Zn2GaIn3O8 (R-3m)

Zn2GaIn3O8 was built from Zn2GaAl3O8 (R-3m; itself made from ZnAl2O4 by substitution) by replacing Al by In.

VASP relaxed the cell in PBE, with PBE PAW potentials (O, Zn, Ga_d, In_d), a 520 eV cutoff, Gaussian smearing of 0.02 eV. That geometry also served for the hybrid HSE06@PBE (GPAW). A copy was also relaxed with the machine-learned potential MACE-MPA-0+D3(BJ).

Computing times, on virtual CPUs of a shared server
Method | k-points | One run
PBE (VASP) | 5×5×5 | not given
MS2 (GPAW) | 5×5×5 | 20 min on 8 CPUs
HSE06@PBE (GPAW) | 3×3×3 | 3.8 min on 4 CPUs
MACE-MPA-0+D3(BJ) | n/a | under 1 s on 1 CPU
One run is the wall time to compute the 14-atom cell from scratch, at fixed geometry with those k-points, plus any analysis of its bands, orbitals and charges, which differs between methods.

The crystal is trigonal (R-3m). Its primitive cell in extended XYZ format, in Å:
14
Lattice="3.1649 1.8273 5.1062 -3.1649 1.8273 5.1062 0 -3.6545 5.1062" pbc="T T T"
O 0 -1.674 6.436
O -1.45 -0.837 8.883
O 0 0 11.39
O 1.45 -0.837 8.883
O 0 0 3.929
O -1.45 0.837 6.436
O 0 1.674 8.883
O 1.45 0.837 6.436
In 1.582 -0.914 5.106
In -1.582 -0.914 5.106
In 0 1.827 5.106
Zn 0 0 1.934
Zn 0 0 13.385
Ga 0 0 7.659

Property | Method and value
Band gap (eV) | PBE gives 1.28, HSE06@PBE gives 2.76
Formation energy (eV/atom) | PBE gives −1.557, MACE-MPA-0+D3(BJ) gives −1.769
Volume per atom (Å³) | PBE gives 12.66, MACE-MPA-0+D3(BJ) gives 12.37
Bulk modulus (GPa) | MACE-MPA-0+D3(BJ) gives 148
Harmonic-mean electron mass (m_e) | PBE gives 0.178

In PBE the gap is nearly direct; the valence edge is mainly O p; the conduction edge is mainly O s, In s and Zn s.

At 0 K, MACE-MPA-0+D3(BJ) finds no imaginary vibration at the zone centre.